Computed properties of In7GaAs4P4 (Pm)

This crystal was derived from In7GaAs4Sb4 (Pm; itself made from InSb by substitution) by replacing Sb by P.

We optimised the atoms and lattice with plane-wave r2SCAN in VASP, keeping the symmetry. We then ran the hybrid HSE06 (VASP) on the result. For comparison we relaxed it with PBEsol (VASP).

Computing times, on virtual CPUs of a shared Intel Xeon server
Method | k-points | One run
r2SCAN (VASP) | 4×6×2 | 3.5 min on 8 CPUs
PBEsol (VASP) | 4×6×2 | 4.9 min on 2 CPUs
HSE06 (VASP) | 2×4×1 | 5.7 min on 8 CPUs
sX-LDA (VASP) | 2×4×1 | 7.8 min on 8 CPUs
One run is the wall time to compute the 16-atom cell from scratch, at fixed geometry with those k-points, plus any analysis of its bands, orbitals and charges, which differs between methods.

The formation energy's elemental references include orthorhombic P.

The crystal is monoclinic (Pm). Its primitive cell in fractional coordinates:
a, b, c = 7.288, 4.21, 13.948 Å; α, β, γ = 90°, 99.96°, 90°
Ga 0.9931 0.5 0.4988
As 0.1709 0 0.5562
As 0.1856 0.5 0.0626
As 0.6899 0 0.0647
As 0.4381 0 0.3146
In 0.9974 0 0.9941
In 0.7598 0 0.2566
In 0.5078 0 0.5044
In 0.7531 0.5 0.747
In 0.248 0 0.7487
In 0.4993 0.5 0.9955
In 0.2411 0.5 0.2544
P 0.9361 0 0.8094
P 0.9386 0.5 0.3245
P 0.703 0.5 0.5603
P 0.4383 0.5 0.8081

Ga has 2 As at 2.53 and 2 P at 2.39 to 2.42 Å.

Property | Method and value
Band gap (eV) | r2SCAN gives 0.46, HSE06 gives 0.83, PBEsol gives 0.02
Formation energy (eV/atom) | r2SCAN gives −0.378, PBEsol gives −0.203
Volume per atom (Å³) | r2SCAN gives 26.34, PBEsol gives 26.08
Harmonic-mean electron mass (m_e) | r2SCAN gives 0.041
Harmonic-mean hole mass (m_e) | r2SCAN gives 0.11

In r2SCAN the gap is direct; the conduction edge is mainly In s, As s and P s.

At 0 K, the machine-learned potential PET-OMat-S finds no imaginary vibration in a supercell of 32 atoms.